Crystal record: V3Zn6Al2Ga (C2/m)

V3Zn6Al2Ga was built from VZn2Ga (P4/mmm) by replacing 66.7% of the Ga by Al in an ordered pattern.

Structure relaxed by r2SCAN in a DFT program. Relaxed separately: PBEsol and the machine-learned potential PET-OMat-S.

Computing times, on virtual CPUs of a shared AMD EPYC server
Method | k-points | One run
r2SCAN | 7×7×5 | 1.7 min on 1 CPU
PBEsol | 7×7×5 | 70 s on 1 CPU
r2SCAN+SOC | 7×7×5 | 2.5 min on 2 CPUs
PET-OMat-S | n/a | under 1 s on 1 CPU
One run is the wall time to compute the 12-atom cell from scratch, at fixed geometry with those k-points, plus any analysis of its bands, orbitals and charges, which differs between methods.

The density of states is a broadened average over interpolated bands, and can be 20% or more from the value at the Fermi level itself. The k-mesh alone can make changes of about 3% in the density of states, so its trend here is hardly resolved.

Monoclinic, C2/m (No. 12), with a = 9.392 Å, b = 5.324 Å, c = 6.585 Å, β = 91.5°
V 4i (0.166, 0, 0.332), 2b (0, 1/2, 0)
Zn 8j (0.416, 0.249, 0.335), 4e (1/4, 1/4, 0)
Al 4i (0.667, 0, 0.333)
Ga 2a (0, 0, 0)

Property | r2SCAN | PBEsol | PET-OMat-S
Formation energy (eV/atom) | −0.187 | −0.164 | −0.143
Volume per atom (Å³) | 13.72 | 13.53 | 14.18
Bulk modulus (GPa) | n/a | 135 | 116
Density of states within 0.4 eV of E_F (states/eV per atom) | 0.33 | 0.41 | n/a
Shear modulus (GPa) | n/a | 88 | 71
Debye temperature from elasticity (K) | n/a | 496 | 450

It has no band gap in r2SCAN, and the states at the Fermi level are mainly V d.

At 0 K, r2SCAN finds no imaginary vibration at the zone centre.